Relaxed structures: InP

One point defect at a time was put into strained InP: P vacancy; In vacancy; Li interstitial. The perfect cell has 32 atoms. Its lattice was held, and the atoms relaxed.

InP (I-4m2), under +2% of biaxial strain in the (001) plane, relaxed in PBEsol (Quantum ESPRESSO):
{"group": "I-4m2", "cell": {"a": 4.233, "c": 5.762}, "sites": [["In", "2a", 0, 0, 0], ["P", "2c", 0, 0.5, 0.25]]}

A neutral P vacancy in InP (I-4m2), under +2% of biaxial strain in the (001) plane, 32-atom cell, relaxed in PBEsol (Quantum ESPRESSO):
{"group": "I-42m", "cell": {"a": 11.974, "c": 11.523}, "sites": [["In", "8i", 0.1174, 0.1174, 0.8946], ["In", "8i", 0.1244, 0.1244, 0.3719], ["In", "16j", 0.1242, 0.3724, 0.6275], ["P", "2b", 0, 0, 0.5], ["P", "4c", 0, 0.5, 0], ["P", "8i", 0.2485, 0.2485, 0.5011], ["P", "16j", 0.0008, 0.2458, 0.7567]]}

A neutral In vacancy in InP (I-4m2), under +2% of biaxial strain in the (001) plane, 32-atom cell, relaxed in PBEsol (Quantum ESPRESSO):
{"group": "I-42m", "cell": {"a": 11.974, "c": 11.523}, "sites": [["In", "2b", 0, 0, 0.5], ["In", "4c", 0, 0.5, 0], ["In", "8i", 0.2457, 0.2457, 0.0048], ["In", "16j", 0.0051, 0.2443, 0.2431], ["P", "8i", 0.1116, 0.1116, 0.1079], ["P", "8i", 0.1255, 0.1255, 0.6273], ["P", "16j", 0.1259, 0.3737, 0.3738]]}

A neutral Li interstitial in InP (I-4m2), under +2% of biaxial strain in the (001) plane, 32-atom cell, relaxed in PBEsol (Quantum ESPRESSO):
{"group": "I-42m", "cell": {"a": 11.974, "c": 11.523}, "sites": [["In", "4d", 0, 0.5, 0.25], ["In", "4e", 0, 0, 0.2418], ["In", "8f", 0, 0.2506, 0], ["In", "8g", 0, 0.2551, 0.5], ["In", "8i", 0.2494, 0.2494, 0.7492], ["Li", "2b", 0, 0, 0.5], ["P", "8i", 0.1239, 0.1239, 0.3749], ["P", "8i", 0.1262, 0.1262, 0.8771], ["P", "16j", 0.1239, 0.3743, 0.126]]}
